Relaxed structures from a DFT study of vanadium (V, which isn't a vacancy) on C's site in SiC (F-43m)

They can include metastable forms and reference structures, such as a clean host or a free molecule. Learned potentials proposed many of the starting structures, and made any amorphous part.

A periodic cell (C35Si36V, charge +1, atomic moments summing to 1.4 μB), relaxed in r2SCAN:
72
Lattice="0 -4.3567 8.7134 8.7134 0 4.3567 -4.3567 8.7134 0" pbc="T T T"
C -1.057 3.24 1.073
Si 0.107 2.075 2.075
Si -2.16 4.333 2.188
Si 2.173 4.389 2.195
Si -0.012 6.541 2.201
Si 2.271 -0.036 2.478
C -1.049 1.079 3.244
C 1.11 3.243 3.234
C -1.093 5.436 3.275
C 3.251 5.461 3.286
C 1.074 7.628 3.28
C 1.072 -1.131 3.352
C 3.336 1.133 3.382
Si -2.157 2.183 4.339
Si -0.002 4.332 4.338
Si 3.998 8.622 4.257
Si -0.012 0.01 4.385
Si 4.394 0.007 4.415
Si 2.184 2.216 4.385
Si 6.505 2.209 4.36
Si 4.337 4.37 4.371
Si -2.174 6.509 4.395
Si 2.123 6.5 4.369
C 1.081 1.123 5.442
C -1.094 3.267 5.444
C 3.267 -1.085 5.461
C 5.465 1.105 5.481
C 3.262 3.293 5.472
C -3.292 5.443 5.462
C 1.054 5.425 5.457
C 5.438 5.434 5.472
C 3.168 7.56 5.487
Si -0.019 -2.162 6.543
Si 2.18 0.05 6.511
Si -0.009 2.194 6.541
Si 4.358 2.199 6.548
Si -2.191 4.365 6.481
Si 2.168 4.371 6.549
Si 4.35 -2.164 6.55
Si 6.524 0.006 6.569
Si 4.349 6.535 6.559
C 5.433 -1.077 7.643
C 1.065 -1.004 7.576
C -1.105 1.109 7.628
C 3.264 1.113 7.625
C -3.321 3.267 7.637
C 1.073 3.277 7.632
C 5.452 3.274 7.633
C -1.11 5.462 7.627
C 3.253 5.456 7.641
Si 6.526 -2.159 8.724
Si 2.256 -1.891 8.665
Si -0.015 0.026 8.717
Si 4.383 0.059 8.715
Si -2.196 2.12 8.74
Si 2.165 2.186 8.716
Si 0.028 4.376 8.72
Si 4.343 4.359 8.714
V 1.79 -4.041 9.043
C 5.409 -3.24 9.797
C 7.606 -1.073 9.819
C 3.321 -0.976 9.833
C 1.073 1.107 9.81
C 5.46 1.129 9.805
C -1.1 3.275 9.827
C 3.245 3.278 9.8
Si 4.341 -2.15 10.906
Si 6.517 0.019 10.898
Si 4.325 2.183 10.884
Si 2.118 4.36 10.857
C 7.507 -3.23 11.915
C 5.426 -1.059 11.992

A periodic cell (C35Si36V, charge +1, atomic moments summing to 2.7 μB), relaxed in r2SCAN:
72
Lattice="0 -4.3567 8.7134 8.7134 0 4.3567 -4.3567 8.7134 0" pbc="T T T"
C -1.076 3.258 1.067
Si 0.062 2.115 2.091
Si -2.174 4.343 2.192
Si 2.18 4.386 2.191
Si 0.003 6.519 2.198
Si 2.319 -0.127 2.487
C -1.062 1.079 3.248
C 1.106 3.249 3.235
C 1.06 -1.122 3.348
C -1.097 5.438 3.279
C 3.252 5.463 3.281
C 1.073 7.625 3.276
C 3.308 1.127 3.35
Si -2.165 2.19 4.345
Si -0.01 4.33 4.344
Si 4.059 8.627 4.302
Si -0.018 0.014 4.392
Si 4.391 0.005 4.405
Si 2.172 2.213 4.38
Si 6.502 2.205 4.356
Si 4.332 4.37 4.367
Si -2.176 6.506 4.404
Si 2.128 6.502 4.365
C 1.075 1.126 5.443
C -1.097 3.269 5.448
C 1.059 5.424 5.446
C 3.265 -1.078 5.455
C 5.452 1.108 5.473
C 3.255 3.289 5.464
C -3.3 5.45 5.461
C 5.428 5.437 5.471
C 3.161 7.563 5.481
Si 4.357 -2.166 6.537
Si 2.176 0.053 6.512
Si -0.016 2.197 6.548
Si 4.351 2.201 6.545
Si -2.206 4.367 6.482
Si 2.165 4.371 6.546
Si 4.339 6.539 6.548
Si -0.016 -2.167 6.559
Si 6.517 0.004 6.56
C 5.433 -1.076 7.64
C 1.065 -1 7.584
C -1.11 1.112 7.635
C 3.264 1.112 7.624
C -3.31 3.26 7.626
C 1.073 3.278 7.634
C 5.444 3.275 7.633
C -1.092 5.476 7.616
C 3.25 5.457 7.638
Si 6.528 -2.157 8.726
Si 2.268 -1.896 8.653
Si -0.015 0.032 8.714
Si 4.385 0.058 8.713
Si -2.217 2.128 8.737
Si 2.167 2.187 8.716
Si 0.038 4.386 8.724
Si 4.336 4.362 8.716
V 1.826 -4.022 9.041
C 5.422 -3.24 9.805
C 7.607 -1.075 9.825
C 3.323 -0.98 9.827
C 1.082 1.098 9.807
C 5.462 1.125 9.802
C -1.083 3.258 9.835
C 3.245 3.276 9.803
Si 4.346 -2.15 10.896
Si 6.517 0.02 10.902
Si 4.336 2.186 10.884
Si 2.131 4.36 10.87
C 7.527 -3.242 11.945
C 5.421 -1.061 11.991

A periodic cell (C35Si36V, charge -1, atomic moments summing to 1.4 μB), relaxed in r2SCAN:
72
Lattice="0 -4.3567 8.7134 8.7134 0 4.3567 -4.3567 8.7134 0" pbc="T T T"
C -1.058 3.241 1.066
Si 0.165 2.01 2.014
Si -2.153 4.329 2.186
Si 2.177 4.378 2.193
Si -0.02 6.543 2.202
Si 2.267 -0.081 2.475
C -1.049 1.074 3.247
C 1.112 3.239 3.229
C -1.093 5.429 3.282
C 3.251 5.46 3.281
C 1.08 7.624 3.279
C 1.063 -1.147 3.378
C 3.329 1.126 3.375
Si -2.15 2.184 4.339
Si -0.004 4.319 4.336
Si 4.067 8.636 4.272
Si -0.016 0.005 4.386
Si 4.39 0.006 4.4
Si 2.182 2.215 4.372
Si 6.511 2.207 4.354
Si 4.336 4.372 4.369
Si -2.177 6.503 4.402
Si 2.135 6.507 4.365
C 1.078 1.131 5.438
C 1.059 5.422 5.443
C 3.268 -1.079 5.453
C 5.462 1.103 5.479
C -1.097 3.271 5.452
C 3.259 3.291 5.472
C -3.294 5.439 5.473
C 5.436 5.436 5.474
C 3.17 7.563 5.478
Si 4.345 -2.167 6.548
Si 2.175 0.052 6.506
Si -0.019 2.2 6.548
Si 4.358 2.2 6.548
Si -2.209 4.364 6.519
Si -0.019 -2.167 6.561
Si 6.534 0.003 6.564
Si 2.162 4.372 6.552
Si 4.352 6.552 6.555
C 5.438 -1.079 7.636
C 1.053 -0.979 7.56
C -1.116 1.124 7.637
C 3.262 1.113 7.622
C -3.316 3.257 7.626
C 1.062 3.282 7.637
C 5.451 3.273 7.634
C -1.098 5.483 7.614
C 3.251 5.456 7.64
Si 2.251 -1.893 8.622
Si 6.523 -2.157 8.726
Si -0.022 0.031 8.713
Si 4.377 0.048 8.711
Si -2.217 2.163 8.744
Si 2.159 2.188 8.716
Si 0.001 4.387 8.731
Si 4.342 4.361 8.718
V 1.793 -3.979 9.104
C 5.412 -3.242 9.801
C 7.6 -1.074 9.826
C 3.316 -0.982 9.824
C 1.075 1.102 9.813
C 5.457 1.126 9.798
C -1.086 3.262 9.849
C 3.242 3.276 9.796
Si 4.327 -2.155 10.9
Si 6.513 0.024 10.905
Si 4.337 2.2 10.898
Si 2.125 4.36 10.867
C 7.51 -3.238 11.923
C 5.42 -1.061 11.99

A periodic cell (C35Si36V, charge -1, atomic moments summing to 2.2 μB), relaxed in r2SCAN:
72
Lattice="0 -4.3567 8.7134 8.7134 0 4.3567 -4.3567 8.7134 0" pbc="T T T"
C -1.056 3.244 1.066
Si 0.129 2.003 2.019
Si -2.155 4.338 2.184
Si 2.176 4.383 2.189
Si -0.013 6.532 2.199
Si 2.222 -0.039 2.466
C -1.047 1.069 3.25
C 1.108 3.232 3.218
C -1.092 5.432 3.281
C 3.255 5.459 3.277
C 1.079 7.624 3.277
C 1.063 -1.145 3.378
C 3.329 1.119 3.369
Si 8.406 -0.009 4.347
Si -2.15 2.18 4.341
Si 0 4.324 4.333
Si -0.016 0.009 4.394
Si 4.394 0.012 4.403
Si 2.181 2.208 4.372
Si 6.511 2.198 4.361
Si 4.336 4.379 4.371
Si -2.176 6.501 4.405
Si 2.135 6.497 4.365
C 1.08 1.13 5.441
C -1.095 3.272 5.446
C 1.058 5.42 5.443
C 3.269 -1.08 5.456
C 5.458 1.103 5.481
C 3.258 3.29 5.466
C -3.295 5.442 5.47
C 5.435 5.433 5.475
C 3.164 7.556 5.479
Si 4.354 -2.172 6.539
Si 2.179 0.057 6.504
Si -0.016 2.197 6.543
Si 4.357 2.196 6.543
Si -2.208 4.366 6.499
Si 2.168 4.377 6.545
Si -0.021 -2.169 6.554
Si 6.531 0.007 6.558
Si 4.348 6.54 6.553
C 5.438 -1.079 7.638
C 1.058 -0.979 7.564
C -1.114 1.121 7.634
C 3.265 1.112 7.624
C -3.317 3.272 7.637
C 1.074 3.28 7.634
C 5.451 3.273 7.632
C -1.097 5.473 7.612
C 3.252 5.455 7.642
Si 6.525 -2.161 8.73
Si 2.225 -1.9 8.651
Si -0.02 0.037 8.715
Si 4.383 0.053 8.715
Si -2.216 2.145 8.748
Si 2.166 2.185 8.718
Si 0.019 4.382 8.73
Si 4.344 4.364 8.72
V 1.815 -4.009 9.066
C 5.411 -3.244 9.801
C 7.6 -1.075 9.828
C 3.318 -0.986 9.819
C 1.08 1.103 9.811
C 5.458 1.128 9.802
C -1.09 3.262 9.843
C 3.246 3.276 9.8
Si 4.335 -2.158 10.901
Si 6.513 0.025 10.903
Si 4.341 2.197 10.895
Si 2.127 4.364 10.863
C 7.51 -3.238 11.92
C 5.421 -1.061 11.994

A periodic cell (C35Si36V, charge -3), relaxed in r2SCAN:
72
Lattice="0 -4.3567 8.7134 8.7134 0 4.3567 -4.3567 8.7134 0" pbc="T T T"
C -1.061 3.237 1.06
Si 0.162 1.989 1.996
Si -2.161 4.33 2.181
Si 2.172 4.377 2.184
Si -0.03 6.539 2.189
Si 2.249 -0.073 2.437
C -1.052 1.065 3.242
C 1.108 3.229 3.22
C -1.097 5.422 3.284
C 3.242 5.456 3.273
C 1.07 7.618 3.277
C 1.067 -1.142 3.384
C 3.316 1.113 3.375
Si -2.155 2.175 4.343
Si 6.504 2.198 4.347
Si -0.01 4.314 4.339
Si 4.115 8.641 4.291
Si -0.018 0.001 4.393
Si 4.381 0.005 4.4
Si 2.176 2.203 4.37
Si 4.33 4.372 4.364
Si -2.181 6.501 4.408
Si 2.129 6.506 4.361
C 1.07 1.129 5.438
C 1.058 5.416 5.432
C 3.265 -1.078 5.454
C 5.457 1.102 5.472
C -1.105 3.266 5.451
C 3.249 3.288 5.468
C -3.312 5.442 5.46
C 5.423 5.422 5.472
C 3.16 7.565 5.464
Si 4.338 -2.183 6.542
Si 2.17 0.054 6.505
Si -0.033 2.196 6.549
Si 4.351 2.195 6.539
Si -2.233 4.374 6.513
Si 2.152 4.377 6.548
Si 4.361 6.568 6.536
Si -0.012 -2.185 6.579
Si 6.529 0 6.551
C 5.434 -1.079 7.63
C 1.053 -0.972 7.568
C -1.131 1.124 7.638
C 3.258 1.113 7.618
C -3.326 3.236 7.593
C 1.052 3.282 7.635
C 5.445 3.267 7.632
C -1.093 5.482 7.592
C 3.248 5.461 7.628
Si 2.242 -1.921 8.625
Si 6.519 -2.162 8.727
Si -0.028 0.04 8.709
Si 4.37 0.048 8.705
Si 2.145 2.183 8.715
Si -0.01 4.401 8.744
Si 4.335 4.363 8.715
Si -2.243 2.17 8.752
V 1.843 -4.025 9.049
C 5.416 -3.239 9.805
C 7.601 -1.084 9.832
C 3.306 -0.977 9.813
C 1.069 1.096 9.812
C 5.453 1.114 9.791
C -1.078 3.243 9.849
C 3.231 3.271 9.79
Si 4.305 -2.171 10.883
Si 6.506 0.023 10.902
Si 4.341 2.195 10.887
Si 2.119 4.358 10.868
C 7.506 -3.256 11.935
C 5.408 -1.069 11.982

A periodic cell (C35Si36V, charge -3, atomic moments summing to 1.3 μB), relaxed in r2SCAN:
72
Lattice="0 -4.3567 8.7134 8.7134 0 4.3567 -4.3567 8.7134 0" pbc="T T T"
C -1.062 3.239 1.063
Si 0.16 1.972 1.988
Si -2.157 4.334 2.176
Si 2.175 4.377 2.186
Si -0.025 6.531 2.192
Si 2.252 -0.052 2.445
C -1.05 1.071 3.244
C 1.108 3.23 3.221
C -1.098 5.424 3.28
C 3.25 5.452 3.275
C 1.078 7.618 3.275
C 1.062 -1.143 3.37
C 3.331 1.116 3.377
Si -2.151 2.174 4.339
Si -0.006 4.322 4.333
Si 4.046 8.654 4.294
Si -0.02 0.008 4.383
Si 4.389 0.007 4.401
Si 2.179 2.2 4.37
Si 6.511 2.196 4.354
Si 4.33 4.373 4.367
Si -2.18 6.5 4.399
Si 2.13 6.491 4.363
C 3.264 -1.082 5.45
C 1.074 1.124 5.44
C -1.102 3.268 5.446
C 1.053 5.415 5.439
C 5.46 1.098 5.477
C 3.253 3.284 5.466
C -3.305 5.441 5.465
C 5.427 5.429 5.469
C 3.156 7.55 5.474
Si 4.339 -2.18 6.541
Si 2.174 0.049 6.504
Si -0.027 2.195 6.542
Si 4.352 2.188 6.539
Si -2.212 4.372 6.506
Si 2.158 4.375 6.544
Si 4.346 6.545 6.545
Si -0.028 -2.172 6.555
Si 6.533 0.005 6.556
C 5.436 -1.082 7.63
C 1.052 -0.987 7.563
C -1.122 1.122 7.631
C 3.258 1.109 7.62
C -3.33 3.255 7.62
C 1.056 3.282 7.636
C 5.447 3.269 7.628
C -1.103 5.479 7.598
C 3.247 5.452 7.635
Si 2.251 -1.912 8.64
Si 6.518 -2.167 8.725
Si -0.028 0.033 8.713
Si 4.375 0.051 8.709
Si 2.155 2.183 8.715
Si -0.024 4.39 8.739
Si 4.336 4.362 8.715
Si -2.217 2.16 8.752
V 1.775 -3.996 9.073
C 5.404 -3.247 9.795
C 7.595 -1.078 9.82
C 3.318 -0.977 9.819
C 1.077 1.095 9.811
C 5.452 1.126 9.796
C 3.237 3.272 9.791
C -1.088 3.243 9.85
Si 4.316 -2.167 10.89
Si 6.509 0.025 10.898
Si 4.333 2.198 10.895
Si 2.119 4.361 10.856
C 7.501 -3.242 11.912
C 5.417 -1.067 11.987

A periodic cell (C35Si36V, charge -2, atomic moments summing to 0.8 μB), relaxed in r2SCAN:
72
Lattice="0 -4.3567 8.7134 8.7134 0 4.3567 -4.3567 8.7134 0" pbc="T T T"
C -1.054 3.24 1.064
Si 0.162 2.003 2.008
Si -2.15 4.33 2.182
Si 2.182 4.38 2.188
Si -0.023 6.54 2.193
Si 2.275 -0.055 2.447
C -1.045 1.071 3.245
C 1.119 3.235 3.227
C -1.09 5.426 3.283
C 3.254 5.457 3.28
C 1.08 7.621 3.279
C 1.076 -1.137 3.369
C 3.333 1.123 3.385
Si -2.144 2.177 4.341
Si -0.002 4.32 4.339
Si 4.075 8.629 4.266
Si -0.01 0.006 4.387
Si 4.392 0.006 4.406
Si 2.187 2.208 4.378
Si 6.514 2.205 4.352
Si 4.339 4.371 4.369
Si -2.17 6.506 4.402
Si 2.14 6.505 4.366
C 1.081 1.127 5.442
C -1.097 3.268 5.449
C 1.065 5.42 5.438
C 3.273 -1.079 5.455
C 5.469 1.103 5.476
C 3.261 3.291 5.473
C -3.299 5.443 5.464
C 5.435 5.43 5.473
C 3.173 7.563 5.474
Si 4.346 -2.176 6.543
Si 2.181 0.05 6.508
Si -0.02 2.198 6.546
Si 4.36 2.196 6.543
Si -2.203 4.377 6.507
Si 4.359 6.556 6.548
Si -0.014 -2.172 6.563
Si 6.539 0.004 6.557
Si 2.162 4.375 6.551
C 5.441 -1.077 7.633
C 1.064 -0.988 7.57
C -1.113 1.12 7.632
C 3.264 1.116 7.62
C -3.314 3.246 7.61
C 1.056 3.286 7.64
C 5.454 3.271 7.634
C -1.094 5.484 7.598
C 3.255 5.457 7.634
Si 2.263 -1.918 8.645
Si 6.525 -2.163 8.726
Si -0.018 0.032 8.713
Si 4.377 0.054 8.708
Si 2.157 2.187 8.716
Si -0.018 4.4 8.743
Si 4.341 4.363 8.717
Si -2.209 2.157 8.751
V 1.798 -4.009 9.067
C 5.415 -3.241 9.801
C 7.606 -1.079 9.823
C 3.321 -0.972 9.82
C 1.078 1.099 9.813
C 5.461 1.123 9.795
C -1.081 3.249 9.85
C 3.243 3.274 9.793
Si 4.316 -2.166 10.889
Si 6.518 0.024 10.9
Si 4.341 2.196 10.892
Si 2.125 4.36 10.864
C 7.51 -3.243 11.923
C 5.421 -1.065 11.985

A periodic cell (C35Si36V, charge -2, atomic moments summing to 1.7 μB), relaxed in r2SCAN:
72
Lattice="0 -4.3567 8.7134 8.7134 0 4.3567 -4.3567 8.7134 0" pbc="T T T"
C -1.056 3.243 1.066
Si 0.166 1.983 1.997
Si -2.152 4.334 2.181
Si 2.178 4.377 2.192
Si -0.018 6.539 2.203
Si 2.253 -0.076 2.479
C -1.047 1.075 3.249
C 1.11 3.236 3.226
C -1.094 5.429 3.281
C 3.254 5.456 3.279
C 1.084 7.623 3.278
C 1.057 -1.151 3.383
C 3.335 1.123 3.371
Si -2.149 2.181 4.339
Si -0.002 4.323 4.334
Si 4.054 8.662 4.299
Si -0.019 0.011 4.387
Si 4.393 0.01 4.399
Si 2.183 2.21 4.368
Si 6.518 2.2 4.358
Si 4.337 4.376 4.369
Si -2.177 6.501 4.403
Si 2.135 6.497 4.364
C 1.08 1.132 5.44
C 1.055 5.421 5.443
C 3.268 -1.08 5.452
C 5.463 1.101 5.48
C -1.097 3.274 5.451
C 3.26 3.289 5.469
C -3.295 5.44 5.474
C 5.437 5.437 5.473
C 3.165 7.554 5.479
Si 4.346 -2.17 6.549
Si 2.178 0.055 6.505
Si -0.018 2.201 6.545
Si 4.358 2.194 6.545
Si -2.21 4.365 6.521
Si 2.165 4.377 6.548
Si -0.022 -2.166 6.557
Si 6.537 0.006 6.562
Si 4.347 6.544 6.554
C 5.442 -1.081 7.635
C 1.049 -0.973 7.557
C -1.116 1.129 7.636
C 3.264 1.112 7.625
C -3.322 3.266 7.633
C 1.069 3.281 7.636
C 5.451 3.273 7.63
C -1.1 5.481 7.616
C 3.252 5.453 7.643
Si 2.246 -1.886 8.622
Si 6.523 -2.161 8.727
Si -0.024 0.036 8.715
Si 4.382 0.049 8.713
Si -2.217 2.167 8.746
Si 2.163 2.187 8.719
Si 0 4.381 8.728
Si 4.345 4.361 8.718
V 1.773 -3.967 9.111
C 5.406 -3.247 9.798
C 7.599 -1.073 9.825
C 3.322 -0.985 9.823
C 1.079 1.102 9.815
C 5.457 1.129 9.8
C 3.244 3.277 9.797
C -1.089 3.26 9.851
Si 4.335 -2.154 10.903
Si 6.514 0.027 10.904
Si 4.338 2.201 10.9
Si 2.126 4.363 10.863
C 7.51 -3.237 11.915
C 5.427 -1.061 11.994

A periodic cell (C35Si36V, atomic moments summing to 1.9 μB), relaxed in r2SCAN:
72
Lattice="0 -4.3567 8.7134 8.7134 0 4.3567 -4.3567 8.7134 0" pbc="T T T"
C -1.058 3.24 1.067
Si 0.129 2.048 2.05
Si -2.159 4.333 2.188
Si 2.178 4.385 2.189
Si -0.015 6.538 2.197
Si 2.238 -0.049 2.463
C -1.049 1.073 3.244
C 1.115 3.24 3.228
C -1.092 5.433 3.281
C 3.252 5.463 3.28
C 1.075 7.625 3.277
C 1.068 -1.14 3.375
C 3.324 1.122 3.373
Si -2.153 2.184 4.34
Si -0.003 4.324 4.337
Si 4.071 8.66 4.301
Si -0.014 0.005 4.392
Si 4.39 0.008 4.404
Si 2.183 2.212 4.379
Si 6.504 2.204 4.356
Si 4.335 4.373 4.371
Si -2.177 6.505 4.404
Si 2.133 6.508 4.365
C 1.078 1.13 5.441
C -1.094 3.269 5.446
C 1.063 5.423 5.444
C 3.268 -1.08 5.457
C 5.459 1.104 5.48
C 3.259 3.292 5.47
C -3.296 5.443 5.468
C 5.433 5.433 5.476
C 3.171 7.567 5.476
Si 4.351 -2.17 6.54
Si 2.176 0.054 6.506
Si -0.017 2.197 6.546
Si 4.356 2.2 6.547
Si -2.207 4.365 6.495
Si 2.165 4.373 6.549
Si -0.018 -2.168 6.557
Si 6.526 0.002 6.561
Si 4.351 6.549 6.556
C 5.434 -1.079 7.638
C 1.06 -0.984 7.567
C -1.116 1.117 7.635
C 3.263 1.113 7.623
C -3.309 3.26 7.625
C 1.068 3.28 7.635
C 5.45 3.273 7.634
C -1.097 5.474 7.612
C 3.251 5.457 7.64
Si 6.524 -2.157 8.728
Si 2.229 -1.905 8.65
Si -0.019 0.032 8.712
Si 4.379 0.051 8.712
Si -2.217 2.141 8.745
Si 2.162 2.187 8.717
Si 0.022 4.386 8.731
Si 4.342 4.363 8.719
V 1.827 -4.018 9.06
C 5.416 -3.24 9.803
C 7.601 -1.074 9.827
C 3.313 -0.984 9.82
C 1.075 1.103 9.811
C 5.46 1.124 9.798
C -1.091 3.264 9.841
C 3.244 3.276 9.801
Si 4.331 -2.157 10.9
Si 6.512 0.021 10.904
Si 4.341 2.192 10.889
Si 2.125 4.361 10.868
C 7.514 -3.24 11.931
C 5.417 -1.061 11.992

A periodic cell (C35Si36V, charge +2, atomic moments summing to 0.7 μB), relaxed in r2SCAN:
72
Lattice="0 -4.3567 8.7134 8.7134 0 4.3567 -4.3567 8.7134 0" pbc="T T T"
Si 0.012 0.018 0.013
C -1.175 3.315 1.062
V 1.907 1.951 1.944
Si 2.227 -0.24 2.212
Si -0.296 2.215 2.215
Si -2.223 4.384 2.184
Si 0.023 6.503 2.183
C 1.071 -1.155 3.305
C -1.18 1.064 3.313
C 3.283 1.092 3.269
C 1.083 3.262 3.251
C -1.09 5.435 3.266
C 3.282 5.468 3.282
C 1.1 7.615 3.262
Si 6.505 2.183 4.345
Si -0.014 -0.008 4.351
Si 4.369 -0.026 4.351
Si -0.02 4.362 4.366
Si 4.355 4.357 4.356
Si -2.179 6.501 4.382
Si 2.193 6.549 4.359
Si 2.194 2.163 4.462
C 3.268 -1.095 5.431
C 1.073 1.086 5.439
C 5.431 1.086 5.434
C -1.091 3.252 5.438
C 1.115 5.443 5.419
C 5.423 5.453 5.441
C 3.274 3.276 5.456
C -3.274 5.425 5.453
C 3.284 7.651 5.469
Si -0.013 -2.175 6.504
Si 2.185 0.012 6.506
Si 6.499 -0.012 6.536
Si -0.009 2.175 6.538
Si 4.361 2.175 6.54
Si -2.173 4.339 6.515
Si 2.173 4.359 6.537
Si 0.024 6.533 6.495
Si 4.339 6.515 6.542
C -1.039 5.416 7.545
C 1.073 -1.061 7.554
C 5.435 -1.105 7.617
C -1.093 1.075 7.609
C 3.263 1.084 7.616
C -3.243 3.285 7.649
C 1.088 3.261 7.614
C 5.432 3.27 7.627
C 3.255 5.437 7.622
Si 2.225 -2.161 8.463
Si 6.535 -2.184 8.697
Si -0.006 -0.006 8.698
Si 4.362 0.001 8.691
Si -2.174 2.146 8.705
Si 2.182 2.184 8.7
Si 6.489 2.183 8.739
Si 0.004 4.342 8.708
Si 4.345 4.354 8.714
C 5.463 -3.286 9.793
C 3.278 -1.096 9.803
C 7.607 -1.094 9.787
C 1.093 1.084 9.78
C 5.416 1.086 9.825
C -1.046 3.188 9.782
C 3.268 3.264 9.806
Si 4.452 -2.194 10.879
Si 6.533 -0.001 10.881
Si 2.2 0.114 10.873
Si 4.357 2.196 10.9
Si 2.196 4.343 10.897
C 7.639 -3.245 11.998
C 5.44 -1.083 11.972

A periodic cell (C35Si36V, charge +2, atomic moments summing to 2.1 μB), relaxed in r2SCAN:
72
Lattice="0 -4.3567 8.7134 8.7134 0 4.3567 -4.3567 8.7134 0" pbc="T T T"
C -1.076 3.258 1.072
Si 0.023 2.156 2.144
Si -2.179 4.344 2.195
Si 2.176 4.394 2.199
Si 0 6.525 2.2
Si 2.288 -0.098 2.462
C 1.106 3.257 3.243
C 1.056 -1.114 3.333
C -1.069 1.08 3.254
C 3.3 1.129 3.337
C -1.1 5.442 3.275
C 3.249 5.461 3.29
C 1.072 7.628 3.273
Si -2.174 2.189 4.347
Si -0.01 4.343 4.344
Si 4.03 8.599 4.307
Si -0.018 0.013 4.392
Si 4.384 0.006 4.397
Si 2.174 2.212 4.383
Si 6.503 2.203 4.362
Si 4.333 4.364 4.37
Si -2.176 6.516 4.391
Si 2.12 6.501 4.367
C 1.077 1.119 5.445
C -1.089 3.262 5.441
C 3.263 -1.081 5.454
C 5.448 1.106 5.47
C 3.255 3.288 5.464
C 1.055 5.428 5.454
C 5.43 5.438 5.467
C -3.295 5.451 5.451
C 3.153 7.557 5.497
Si -2.19 4.359 6.442
Si -0.017 -2.164 6.548
Si 4.365 -2.15 6.54
Si 2.181 0.048 6.514
Si -0.009 2.191 6.547
Si 4.349 2.2 6.544
Si 2.168 4.369 6.545
Si 6.507 0.006 6.565
Si 4.336 6.529 6.554
C 1.066 -1.016 7.591
C -1.103 1.105 7.63
C 3.265 1.109 7.626
C -3.318 3.262 7.646
C 1.079 3.273 7.631
C 5.442 3.273 7.633
C -1.098 5.487 7.633
C 3.248 5.452 7.64
C 5.433 -1.074 7.651
Si 6.532 -2.158 8.726
Si 2.29 -1.864 8.663
Si -0.014 0.028 8.717
Si 4.387 0.062 8.718
Si -2.199 2.108 8.733
Si 2.173 2.184 8.716
Si 0.061 4.369 8.723
Si 4.335 4.358 8.711
V -2.495 4.661 8.948
C 5.426 -3.243 9.806
C 7.609 -1.076 9.822
C 3.328 -0.972 9.846
C 1.078 1.103 9.807
C 5.462 1.127 9.811
C -1.096 3.27 9.82
C 3.251 3.275 9.806
Si 4.355 -2.149 10.904
Si 6.52 0.014 10.902
Si 4.322 2.173 10.889
Si 2.139 4.357 10.873
C 7.546 -3.242 11.952
C 5.429 -1.064 11.995

A periodic cell (C35Si36V, charge +3), relaxed in r2SCAN:
72
Lattice="0 -4.3567 8.7134 8.7134 0 4.3567 -4.3567 8.7134 0" pbc="T T T"
C -1.159 3.308 1.065
V 1.967 1.964 1.968
Si 2.213 -0.266 2.216
Si -0.266 2.208 2.205
Si -2.219 4.378 2.184
Si 0.019 6.508 2.182
C 1.104 3.256 3.243
C 1.061 -1.16 3.306
C -1.163 1.065 3.303
C 3.254 1.092 3.252
C -1.091 5.435 3.261
C 3.284 5.47 3.283
C 1.095 7.62 3.26
Si -0.013 -0.008 4.354
Si 4.367 -0.039 4.362
Si 6.513 2.18 4.351
Si -0.034 4.361 4.364
Si 4.357 4.362 4.362
Si -2.182 6.496 4.382
Si 2.184 6.547 4.359
Si 2.186 2.187 4.485
C 3.261 -1.097 5.434
C 1.074 1.091 5.44
C 5.426 1.087 5.43
C -1.09 3.25 5.44
C 1.109 5.432 5.416
C 5.427 5.451 5.441
C 3.279 3.28 5.463
C -3.276 5.424 5.451
C 3.279 7.646 5.468
Si -0.015 -2.177 6.499
Si 2.182 0.014 6.507
Si 6.5 -0.01 6.534
Si -0.009 2.177 6.544
Si 4.362 2.176 6.544
Si -2.176 4.341 6.513
Si 2.172 4.361 6.544
Si 0.02 6.53 6.498
Si 4.335 6.508 6.539
C 1.062 -1.057 7.552
C 5.434 -1.104 7.62
C -1.092 1.079 7.613
C 3.256 1.086 7.617
C -3.243 3.28 7.642
C 1.087 3.264 7.617
C 5.436 3.266 7.627
C -1.045 5.417 7.56
C 3.256 5.437 7.623
Si 2.21 -2.149 8.45
Si 6.542 -2.181 8.696
Si -0.008 -0.001 8.699
Si 4.36 0.01 8.675
Si -2.177 2.145 8.703
Si 2.181 2.189 8.701
Si 6.494 2.18 8.731
Si 0.012 4.344 8.707
Si 4.346 4.351 8.712
C 5.468 -3.279 9.797
C 3.251 -1.11 9.805
C 7.609 -1.091 9.787
C 1.093 1.088 9.784
C 5.417 1.076 9.82
C -1.05 3.2 9.778
C 3.269 3.263 9.805
Si 4.487 -2.177 10.889
Si 6.541 0.003 10.88
Si 2.193 0.131 10.889
Si 4.357 2.192 10.892
Si 2.197 4.34 10.893
C 7.637 -3.245 11.994
C 5.45 -1.074 11.983
Si 4.337 4.34 13.048
